Relaxed structures: TiNbGa2

Biaxial strain was applied to TiNbGa2 in the (001) plane. Positive strain is tensile. Indices refer to the conventional cell of the ordered crystal (Pmmm). On the tetragonal axes of the simpler crystal in which Ti and Nb aren't told apart, (001) is of the type {100}. The atoms and the rest of the lattice relaxed, so that the only stress is the imposed one.

TiNbGa2 (Pmmm), -0.75% biaxial strain in the (001) plane, relaxed in LDA (GPAW):
{"group": "Pmmm", "cell": {"a": 2.767, "b": 3.891, "c": 5.574}, "sites": [["Ga", "2q", 0, 0, 0.2561], ["Nb", "1f", 0.5, 0.5, 0], ["Ti", "1h", 0.5, 0.5, 0.5]]}

TiNbGa2 (Pmmm), -1.5% biaxial strain in the (001) plane, relaxed in LDA (GPAW):
{"group": "Pmmm", "cell": {"a": 2.746, "b": 3.862, "c": 5.609}, "sites": [["Ga", "2q", 0, 0, 0.2565], ["Nb", "1f", 0.5, 0.5, 0], ["Ti", "1h", 0.5, 0.5, 0.5]]}

TiNbGa2 (Pmmm), -2.25% biaxial strain in the (001) plane, relaxed in LDA (GPAW) (doubtful):
{"group": "Pmmm", "cell": {"a": 2.725, "b": 3.833, "c": 5.65}, "sites": [["Ga", "2q", 0, 0, 0.2569], ["Nb", "1f", 0.5, 0.5, 0], ["Ti", "1h", 0.5, 0.5, 0.5]]}

TiNbGa2 (Pmmm), -2.25% biaxial strain in the (001) plane, other dimensions held, relaxed in LDA (GPAW):
{"group": "Pmmm", "cell": {"a": 2.725, "b": 3.833, "c": 5.543}, "sites": [["Ga", "2q", 0, 0, 0.257], ["Nb", "1f", 0.5, 0.5, 0], ["Ti", "1h", 0.5, 0.5, 0.5]]}
